Orthorhombic CdCoO2 from first principles

This crystal was modelled from CdZnO2 (Pmc21; itself made from ZnO by substitution) by replacing Zn by Co.

We optimised the atoms and lattice with plane-wave PBEsol in VASP, keeping the symmetry. For comparison we relaxed it with the machine-learned potential PET-OMat-S.

Computing times, on virtual CPUs of a shared server
Method | k-points | One run
PBEsol (VASP) | 12×7×7 | 3 min on 6 CPUs
PET-OMat-S | n/a | under 1 s on 1 CPU
One run is the wall time to compute the 8-atom cell from scratch, at fixed geometry with those k-points, plus any analysis of its bands, orbitals and charges, which differs between methods.

The density of states is a broadened average over interpolated bands, and can be 20% or more from the value at the Fermi level itself. PBEsol often misses the gap of magnetic compounds like this one. The spins were started parallel, and another order may lie lower.

The crystal is orthorhombic (Pmc21). Its primitive cell in extended XYZ format, in Å:
8
Lattice="3.362 0 0 0 5.8199 0 0 0 5.5425" pbc="T T T"
O 1.681 0.798 0.87
O 0 1.769 3.273
O 0 4.051 0.502
O 1.681 5.022 3.641
Co 1.681 0.908 2.777
Co 1.681 4.912 0.005
Cd 0 1.902 5.493
Cd 0 3.918 2.721

Formation energy (eV/atom): PBEsol gives −0.795
Spin moment per atom (μB): PBEsol gives 0.77
Volume per atom (Å³): PBEsol gives 13.56, PET-OMat-S gives 14.48
Bulk modulus (GPa): PET-OMat-S gives 106
Density of states at E_F (states/eV per atom): PBEsol gives 0.41

It has no band gap in PBEsol, and the states at the Fermi level are mainly Co d. In Quantum ESPRESSO, PBEsol gives a density of states at E_F of 0.49 states/eV per atom.

At 0 K, PET-OMat-S finds no imaginary vibration in a supercell of 16 atoms.